Relaxed structures: MgPbSSe

In MgPbSSe, every Pb atom was replaced by Zn, Ge, Cd or Sn. Each began in the structure of MgPbSSe, and the atoms and the lattice relaxed within its symmetry.

MgZnSSe (R3m), unstable to distortion according to a learned potential, relaxed in PBE (VASP):
{"group": "R3m", "cell": {"a": 3.759, "c": 18.369}, "sites": [["Mg", "3a", 0, 0, 0.4947], ["S", "3a", 0, 0, 0.7496], ["Se", "3a", 0, 0, 0.2542], ["Zn", "3a", 0, 0, 0.0016]]}

MgGeSSe (R3m), relaxed in PBE (VASP):
{"group": "R3m", "cell": {"a": 3.886, "c": 19.086}, "sites": [["Ge", "3a", 0, 0, 0.999], ["Mg", "3a", 0, 0, 0.5078], ["S", "3a", 0, 0, 0.2425], ["Se", "3a", 0, 0, 0.7506]]}

MgCdSSe (R3m), relaxed in PBE (VASP):
{"group": "R3m", "cell": {"a": 3.892, "c": 19.077}, "sites": [["Cd", "3a", 0, 0, 0.0024], ["Mg", "3a", 0, 0, 0.4956], ["S", "3a", 0, 0, 0.7552], ["Se", "3a", 0, 0, 0.2468]]}

MgSnSSe (R3m), relaxed in PBE (VASP):
{"group": "R3m", "cell": {"a": 4.004, "c": 20.004}, "sites": [["Mg", "3a", 0, 0, 0.4937], ["S", "3a", 0, 0, 0.7628], ["Se", "3a", 0, 0, 0.2421], ["Sn", "3a", 0, 0, 0.0014]]}

MgCdSSe (R3m), held on the lattice of MgPbSSe, relaxed in PBE (VASP):
{"group": "R3m", "cell": {"a": 4.035, "c": 20.294}, "sites": [["Cd", "3a", 0, 0, 0.0033], ["Mg", "3a", 0, 0, 0.5107], ["S", "3a", 0, 0, 0.2389], ["Se", "3a", 0, 0, 0.747]]}
